Relaxed structures: TiW2

Films of TiW2 were cut with (001), (100) or (110) faces. Each has the bulk's composition, and bare surfaces. Indices refer to the conventional cell of the ordered crystal (C2/m). On the cubic axes of the simpler crystal in which Ti and W aren't told apart, (001) is of the type {411}, (100) is of the type {211} and (110) is of the type {211}. The in-plane lattice was held at the bulk's, and all atoms relaxed.

The (001) surface of TiW2 (C2/m), 9.0 Å film, relaxed in PBE:
12
Lattice="5.2849 -0.0001 0 -1.9029 4.0611 0 0 0 21.266" pbc="T T F"
Ti 4.092 1.917 6.608
W 1.258 3.066 7.439
W 0.284 0.133 7.996
W 2.688 1.259 8.725
W -0.246 2.361 9.482
Ti 2.191 3.503 10.266
Ti 1.291 0.605 11
W 3.727 1.746 11.784
W 0.794 2.848 12.541
W 3.197 3.974 13.27
W 2.223 1.042 13.827
Ti -0.611 2.19 14.658

The (110) surface of TiW2 (C2/m), 7.8 Å film, relaxed in PBE:
12
Lattice="5.2849 0.0001 0 -2.4289 4.6989 0 0 0 19.5185" pbc="T T F"
Ti 1.231 2.098 6.6
W 2.629 4.394 6.706
W 3.989 2.407 7.843
W 0.243 4.687 7.808
Ti 0.232 0.434 9.069
W 1.618 2.8 9.115
Ti 3.047 0.796 10.449
W -0.768 3.129 10.403
W 0.608 1.241 11.71
W 2.147 3.522 11.676
W 3.506 1.535 12.813
Ti -0.381 3.83 12.919
